Relaxed structures: NiAl

The crystal structure of NiAl was changed from CsCl type to P213, Pmmn or CuPt type. The composition was held, and the atoms and the lattice relaxed within each structure's symmetry.

NiAl (Pmmn), relaxed in r2SCAN (VASP):
{"group": "Pmmn", "origin": 2, "cell": {"a": 2.842, "b": 12.35, "c": 4.055}, "sites": [["Al", "2b", 0.25, 0.75, 0.4062], ["Al", "4e", 0.25, 0.5888, 0.903], ["Ni", "2a", 0.25, 0.25, 0.094], ["Ni", "4e", 0.25, 0.0863, 0.5967]]}

NiAl (Pmmn), relaxed in PBEsol (VASP):
{"group": "Pmmn", "origin": 2, "cell": {"a": 2.845, "b": 12.352, "c": 4.055}, "sites": [["Al", "2b", 0.25, 0.75, 0.4048], ["Al", "4e", 0.25, 0.5889, 0.9009], ["Ni", "2a", 0.25, 0.25, 0.0951], ["Ni", "4e", 0.25, 0.0861, 0.5986]]}

NiAl (R-3m), relaxed in r2SCAN (VASP):
{"group": "R-3m", "cell": {"a": 2.696, "c": 11.616}, "sites": [["Al", "3a", 0, 0, 0], ["Ni", "3b", 0, 0, 0.5]]}
